Relaxed structures: In5GaS8

Hydrostatic pressure was applied to In5GaS8. The atoms and the lattice relaxed at each pressure.

In5GaS8 (I-4), relaxed in r2SCAN+SOC (our DFT code):
{"group": "I-4", "cell": {"a": 9.113, "c": 7.888}, "sites": [["Ga", "2d", 0, 0.5, 0.75], ["In", "2a", 0, 0, 0], ["In", "8g", 0.2172, 0.2499, 0.3799], ["S", "8g", 0.0354, 0.2662, 0.6401], ["S", "8g", 0.0384, 0.2491, 0.1196]]}

In5GaS8 (I-4), relaxed in TM (VASP):
{"group": "I-4", "cell": {"a": 9.036, "c": 7.753}, "sites": [["Ga", "2d", 0, 0.5, 0.75], ["In", "2a", 0, 0, 0], ["In", "8g", 0.2176, 0.2493, 0.3807], ["S", "8g", 0.0368, 0.2591, 0.6463], ["S", "8g", 0.0391, 0.2561, 0.1149]]}

In5GaS8 (I-4), relaxed in HISS (our DFT code):
{"group": "I-4", "cell": {"a": 9.069, "c": 7.862}, "sites": [["Ga", "2d", 0, 0.5, 0.75], ["In", "2a", 0, 0, 0], ["In", "8g", 0.2091, 0.2506, 0.3807], ["S", "8g", 0.0299, 0.2677, 0.6376], ["S", "8g", 0.0341, 0.2467, 0.1216]]}

In5GaS8 (I-4), relaxed in LDA (CP2K):
{"group": "I-4", "cell": {"a": 8.936, "c": 7.735}, "sites": [["Ga", "2d", 0, 0.5, 0.75], ["In", "2a", 0, 0, 0], ["In", "8g", 0.2123, 0.2498, 0.3797], ["S", "8g", 0.0372, 0.2586, 0.6475], ["S", "8g", 0.04, 0.257, 0.1122]]}

In5GaS8 (I-4), at 2 GPa, relaxed in r2SCAN (our DFT code):
{"group": "I-4", "cell": {"a": 8.989, "c": 7.757}, "sites": [["Ga", "2d", 0, 0.5, 0.75], ["In", "2a", 0, 0, 0], ["In", "8g", 0.2146, 0.2498, 0.3802], ["S", "8g", 0.0364, 0.2598, 0.6452], ["S", "8g", 0.0391, 0.2554, 0.115]]}

In5GaS8 (I-4), at 2 GPa, relaxed in PBEsol (our DFT code):
{"group": "I-4", "cell": {"a": 8.881, "c": 7.671}, "sites": [["Ga", "2d", 0, 0.5, 0.75], ["In", "2a", 0, 0, 0], ["In", "8g", 0.2099, 0.2497, 0.38], ["S", "8g", 0.0376, 0.2529, 0.6516], ["S", "8g", 0.0403, 0.2623, 0.1085]]}

In5GaS8 (I-4), at 2 GPa, relaxed in r2SCAN+SOC (our DFT code):
{"group": "I-4", "cell": {"a": 8.987, "c": 7.758}, "sites": [["Ga", "2d", 0, 0.5, 0.75], ["In", "2a", 0, 0, 0], ["In", "8g", 0.2144, 0.2498, 0.3801], ["S", "8g", 0.0364, 0.2598, 0.6451], ["S", "8g", 0.0391, 0.2553, 0.1151]]}

In5GaS8 (I-4), at 2 GPa, relaxed in HSE06 (our DFT code):
{"group": "I-4", "cell": {"a": 8.999, "c": 7.754}, "sites": [["Ga", "2d", 0, 0.5, 0.75], ["In", "2a", 0, 0, 0], ["In", "8g", 0.2134, 0.2499, 0.3801], ["S", "8g", 0.035, 0.2612, 0.644], ["S", "8g", 0.038, 0.2534, 0.1156]]}

In5GaS8 (I-4), at 2 GPa, relaxed in HISS (our DFT code):
{"group": "I-4", "cell": {"a": 8.954, "c": 7.707}, "sites": [["Ga", "2d", 0, 0.5, 0.75], ["In", "2a", 0, 0, 0], ["In", "8g", 0.21, 0.2501, 0.3803], ["S", "8g", 0.0331, 0.2617, 0.6432], ["S", "8g", 0.0364, 0.2526, 0.1163]]}

In5GaS8 (I-4), at 2 GPa, relaxed in LDA (CP2K):
{"group": "I-4", "cell": {"a": 8.74, "c": 7.626}, "sites": [["Ga", "2d", 0, 0.5, 0.75], ["In", "2a", 0, 0, 0], ["In", "8g", 0.2025, 0.2494, 0.3796], ["S", "8g", 0.0396, 0.2452, 0.6576], ["S", "8g", 0.0417, 0.2695, 0.1025]]}

In5GaS8 (I-4), at 4 GPa, relaxed in r2SCAN (our DFT code):
{"group": "I-4", "cell": {"a": 8.834, "c": 7.665}, "sites": [["Ga", "2d", 0, 0.5, 0.75], ["In", "2a", 0, 0, 0], ["In", "8g", 0.2081, 0.2495, 0.38], ["S", "8g", 0.0382, 0.2501, 0.6526], ["S", "8g", 0.0404, 0.2645, 0.108]]}

In5GaS8 (I-4), at 4 GPa, relaxed in PBEsol (our DFT code):
{"group": "I-4", "cell": {"a": 8.566, "c": 7.578}, "sites": [["Ga", "2d", 0, 0.5, 0.75], ["In", "2a", 0, 0, 0], ["In", "8g", 0.1894, 0.2477, 0.3769], ["S", "8g", 0.0446, 0.2852, 0.0884], ["S", "8g", 0.0459, 0.2249, 0.6681]]}

In5GaS8 (I-4), at 4 GPa, relaxed in r2SCAN+SOC (our DFT code):
{"group": "I-4", "cell": {"a": 8.827, "c": 7.665}, "sites": [["Ga", "2d", 0, 0.5, 0.75], ["In", "2a", 0, 0, 0], ["In", "8g", 0.2076, 0.2494, 0.38], ["S", "8g", 0.0384, 0.2495, 0.6529], ["S", "8g", 0.0404, 0.2649, 0.1076]]}

In5GaS8 (I-4), at 4 GPa, relaxed in HSE06 (our DFT code):
{"group": "I-4", "cell": {"a": 8.864, "c": 7.648}, "sites": [["Ga", "2d", 0, 0.5, 0.75], ["In", "2a", 0, 0, 0], ["In", "8g", 0.2089, 0.2498, 0.38], ["S", "8g", 0.0363, 0.2536, 0.6501], ["S", "8g", 0.039, 0.261, 0.1097]]}

In5GaS8 (I-4), at 4 GPa, relaxed in HISS (our DFT code):
{"group": "I-4", "cell": {"a": 8.835, "c": 7.611}, "sites": [["Ga", "2d", 0, 0.5, 0.75], ["In", "2a", 0, 0, 0], ["In", "8g", 0.207, 0.2499, 0.3802], ["S", "8g", 0.0346, 0.2553, 0.6485], ["S", "8g", 0.0376, 0.259, 0.1112]]}

In5GaS8 (I-4), at 4 GPa, relaxed in LDA (CP2K):
{"group": "I-4", "cell": {"a": 8.494, "c": 7.56}, "sites": [["Ga", "2d", 0, 0.5, 0.75], ["In", "2a", 0, 0, 0], ["In", "8g", 0.1868, 0.248, 0.377], ["S", "8g", 0.045, 0.2861, 0.0877], ["S", "8g", 0.0459, 0.225, 0.669]]}

In5GaS8 (I-4), at 6 GPa, relaxed in r2SCAN (our DFT code):
{"group": "I-4", "cell": {"a": 8.582, "c": 7.593}, "sites": [["Ga", "2d", 0, 0.5, 0.75], ["In", "2a", 0, 0, 0], ["In", "8g", 0.1927, 0.2467, 0.3768], ["S", "8g", 0.0433, 0.2823, 0.092], ["S", "8g", 0.0465, 0.2254, 0.6649]]}

In5GaS8 (I-4), at 6 GPa, relaxed in PBEsol (our DFT code):
{"group": "I-4", "cell": {"a": 8.41, "c": 7.561}, "sites": [["Ga", "2d", 0, 0.5, 0.75], ["In", "2a", 0, 0, 0], ["In", "8g", 0.1806, 0.2475, 0.375], ["S", "8g", 0.0467, 0.2925, 0.0811], ["S", "8g", 0.0491, 0.2171, 0.6723]]}

In5GaS8 (I-4), at 6 GPa, relaxed in r2SCAN+SOC (our DFT code):
{"group": "I-4", "cell": {"a": 8.58, "c": 7.592}, "sites": [["Ga", "2d", 0, 0.5, 0.75], ["In", "2a", 0, 0, 0], ["In", "8g", 0.1926, 0.2467, 0.3767], ["S", "8g", 0.0434, 0.2823, 0.0919], ["S", "8g", 0.0464, 0.2254, 0.6648]]}

In5GaS8 (I-4), at 6 GPa, relaxed in HSE06 (our DFT code):
{"group": "I-4", "cell": {"a": 8.556, "c": 7.539}, "sites": [["Ga", "2d", 0, 0.5, 0.75], ["In", "2a", 0, 0, 0], ["In", "8g", 0.1902, 0.244, 0.3732], ["S", "8g", 0.0412, 0.2833, 0.0884], ["S", "8g", 0.0505, 0.2194, 0.6646]]}

In5GaS8 (I-4), at 6 GPa, relaxed in HISS (our DFT code):
{"group": "I-4", "cell": {"a": 8.532, "c": 7.512}, "sites": [["Ga", "2d", 0, 0.5, 0.75], ["In", "2a", 0, 0, 0], ["In", "8g", 0.1897, 0.2427, 0.3723], ["S", "8g", 0.0397, 0.2809, 0.0897], ["S", "8g", 0.0514, 0.219, 0.6626]]}

In5GaS8 (I-4), at 6 GPa, relaxed in LDA (CP2K):
{"group": "I-4", "cell": {"a": 8.344, "c": 7.559}, "sites": [["Ga", "2d", 0, 0.5, 0.75], ["In", "2a", 0, 0, 0], ["In", "8g", 0.178, 0.2478, 0.3753], ["S", "8g", 0.0471, 0.293, 0.0809], ["S", "8g", 0.049, 0.2176, 0.673]]}

In5GaS8 (I-4), at 8 GPa, relaxed in r2SCAN (our DFT code):
{"group": "I-4", "cell": {"a": 8.467, "c": 7.555}, "sites": [["Ga", "2d", 0, 0.5, 0.75], ["In", "2a", 0, 0, 0], ["In", "8g", 0.1871, 0.246, 0.3749], ["S", "8g", 0.0444, 0.2882, 0.0861], ["S", "8g", 0.0495, 0.2181, 0.6679]]}

In5GaS8 (I-4), at 8 GPa, relaxed in PBEsol (our DFT code):
{"group": "I-4", "cell": {"a": 8.214, "c": 7.638}, "sites": [["Ga", "2d", 0, 0.5, 0.75], ["In", "2a", 0, 0, 0], ["In", "8g", 0.1663, 0.2473, 0.3736], ["S", "8g", 0.0495, 0.2993, 0.0741], ["S", "8g", 0.053, 0.2107, 0.6769]]}

In5GaS8 (I-4), at 8 GPa, relaxed in r2SCAN+SOC (our DFT code):
{"group": "I-4", "cell": {"a": 8.465, "c": 7.555}, "sites": [["Ga", "2d", 0, 0.5, 0.75], ["In", "2a", 0, 0, 0], ["In", "8g", 0.187, 0.246, 0.3749], ["S", "8g", 0.0444, 0.2881, 0.0862], ["S", "8g", 0.0494, 0.2182, 0.6678]]}

In5GaS8 (I-4), at 8 GPa, relaxed in TM (VASP) (doubtful: it relaxed to a cell whose proportions differ from the given one's by over 8%):
{"group": "I-4", "cell": {"a": 7.957, "c": 8.004}, "sites": [["Ga", "2d", 0, 0.5, 0.75], ["In", "2a", 0, 0, 0], ["In", "8g", 0.1252, 0.247, 0.374], ["S", "8g", 0.0535, 0.3054, 0.0693], ["S", "8g", 0.0566, 0.2047, 0.6821]]}

In5GaS8 (I-4), at 8 GPa, relaxed in HSE06 (our DFT code):
{"group": "I-4", "cell": {"a": 8.457, "c": 7.501}, "sites": [["Ga", "2d", 0, 0.5, 0.75], ["In", "2a", 0, 0, 0], ["In", "8g", 0.1859, 0.2437, 0.372], ["S", "8g", 0.0419, 0.2878, 0.0841], ["S", "8g", 0.0524, 0.2148, 0.6671]]}

In5GaS8 (I-4), at 8 GPa, relaxed in HISS (our DFT code):
{"group": "I-4", "cell": {"a": 8.449, "c": 7.472}, "sites": [["Ga", "2d", 0, 0.5, 0.75], ["In", "2a", 0, 0, 0], ["In", "8g", 0.1872, 0.2424, 0.3713], ["S", "8g", 0.0404, 0.2846, 0.0864], ["S", "8g", 0.0531, 0.2151, 0.6645]]}

In5GaS8 (I-4), at 8 GPa, relaxed in LDA (CP2K) (doubtful: it relaxed to a cell whose proportions differ from the given one's by over 8%):
{"group": "I-4", "cell": {"a": 7.913, "c": 7.957}, "sites": [["Ga", "2d", 0, 0.5, 0.75], ["In", "2a", 0, 0, 0], ["In", "8g", 0.1262, 0.2487, 0.375], ["S", "8g", 0.0533, 0.208, 0.6815], ["S", "8g", 0.0544, 0.3042, 0.071]]}
